Monoclinic BaLaFeSnO6 from first principles

BaLaFeSnO6 was built from SrLaFeSnO6 (Pc) by replacing Sr by Ba.

Method
The geometry is from HSE06 (420 eV cutoff) under symmetry constraints. Values from r2SCAN and the machine-learned potential PET-OMat-S follow a separate relaxation.

Computing times, on virtual CPUs of a shared AMD EPYC server
Method | k-points | One run
HSE06 | 2×2×2 | 88 s on 2 CPUs
r2SCAN | 4×4×3 | 2.2 min on 2 CPUs
r2SCAN+rVV10 | 4×4×3 | 77 s on 2 CPUs
CAM-B3LYP | 3×3×2 | 4 min on 2 CPUs
PET-OMat-S | n/a | under 1 s on 1 CPU
PBEsol+DMFT (w2dynamics) | 6×6×4 | not given
One run is the wall time to compute the 20-atom cell from scratch, at fixed geometry with those k-points, plus any analysis of its bands, orbitals and charges, which differs between methods. Semilocal runs correct the energies, forces and stresses of HSE06 and CAM-B3LYP for a coarse k-mesh, and a single run's time leaves them out. DMFT's k-points and times are for primitive cells, which can have fewer atoms, and one run covers its bands and all the iterations of its loop.

The HSE06 k-mesh is coarse, which can put its gap about 0.1 eV off. Bulk BaLaFeSnO6 was computed with parallel spins. At its relaxed geometry under PBEsol, one antiparallel start ends about 70 meV per magnetic atom lower, so the moment, gap and stability given are not the ground state's.

Properties
Band gap (eV): HSE06 gives 3.22, r2SCAN gives 1.49
Formation energy (eV/atom): HSE06 gives −2.444, r2SCAN gives −2.570
Spin moment per atom (μB): HSE06 gives 0.50, r2SCAN gives 0.50
Volume per atom (Å³): HSE06 gives 13.14, r2SCAN gives 13.23, PET-OMat-S gives 13.67
Bulk modulus (GPa): HSE06 gives 163, r2SCAN gives 161, PET-OMat-S gives 142

CAM-B3LYP typically makes a semiconductor's gap 2.5 eV too wide. The hybrid CAM-B3LYP in a DFT program disagrees on the band gap, giving 6.17 eV. PBEsol in a DFT program disagrees on the band gap, giving 0.44 eV. Dynamical mean-field theory (PBEsol+DMFT in w2dynamics; U = 7.2 eV and J = 0.82 eV on Fe d; a static U of 8 eV on O p; no 4f states) describes the paramagnet at 600 K. Such results depend on U and J, and a gap is typically 0.6 eV off. The paramagnet is an insulator, whose states are 41% Fe d just below the gap and 89% just above. It has a gap of about 3.6 eV and unscreened d moments of up to 4.7 μB.

Stability
At 0 K, PBEsol in a DFT program finds no imaginary vibration at the zone centre.

Structure
Monoclinic, Pc (No. 7), with a = 5.700 Å, b = 5.734 Å, c = 9.845 Å, β = 125.3°
O 2a (0.980, 0.494, 0.221), 2a (0.930, 0.030, 0.709), 2a (0.543, 0.505, 0.280), 2a (0.515, 0.036, 0.291), 2a (0.466, 0.273, 0.003), 2a (0.090, 0.244, 0.499)
Fe 2a (0.756, 0.246, 0.249)
Ba 2a (0.006, 0.242, 0.000)
Sn 2a (0.256, 0.244, 0.750)
La 2a (0.519, 0.714, 0.001)